Monoclinic Sr4HfZrO8 from first principles

This crystal was derived from Sr2HfO4 (Pbam) by replacing 50% of the Hf by Zr in an ordered pattern.

Method
We optimised the atoms and lattice with plane-wave PBE in VASP, keeping the symmetry. We then ran the hybrid HSE06@PBE (GPAW) and LAK (VASP) on the result. For comparison we relaxed it with the machine-learned potential SevenNet-l3i5.

Computing times, on virtual CPUs of a shared server
Method | k-points | One run
PBE (VASP) | 4×3×8 | not given
LAK (VASP) | 4×3×8 | not given
HSE06@PBE (GPAW) | 2×2×4 | 4.1 min on 6 CPUs
SevenNet-l3i5 | n/a | under 1 s on 1 CPU
One run is the wall time to compute the 14-atom cell from scratch, at fixed geometry with those k-points, plus any analysis of its bands, orbitals and charges, which differs between methods.

Structure
data_Sr4HfZrO8
_symmetry_space_group_name_H-M 'P2/m'
_symmetry_Int_Tables_number 10
_cell_length_a 6.085
_cell_length_b 3.387
_cell_length_c 10.35
_cell_angle_alpha 90
_cell_angle_beta 90.05
_cell_angle_gamma 90
loop_
_atom_site_label
_atom_site_fract_x
_atom_site_fract_y
_atom_site_fract_z
O1 0.131 0 0.8141
O2 0.2153 0.5 0.0452
O3 0.288 0.5 0.5452
O4 0.3691 0 0.3159
Sr1 0.067 0.5 0.3212
Sr2 0.5668 0.5 0.18
Zr1 0 0 0
Hf1 0.5 0 0.5

Sr has 7 O at 2.50 to 3.00 Å; Hf has 6 O at 2.07 to 2.18 Å; Zr has 6 O at 2.08 to 2.19 Å.

Properties
Property | Method and value
Band gap (eV) | PBE gives 3.50, HSE06@PBE gives 5.16, LAK gives 4.02
Formation energy (eV/atom) | PBE gives −3.148, SevenNet-l3i5 gives −3.118
Volume per atom (Å³) | PBE gives 15.24, SevenNet-l3i5 gives 15.29
Bulk modulus (GPa) | SevenNet-l3i5 gives 111
Harmonic-mean electron mass (m_e) | PBE gives 0.623
Harmonic-mean hole mass (m_e) | PBE gives 1.37

In PBE the gap is direct; the valence edge is mainly O p.

Stability
At 0 K, SevenNet-l3i5 finds no imaginary vibration in a supercell of 28 atoms.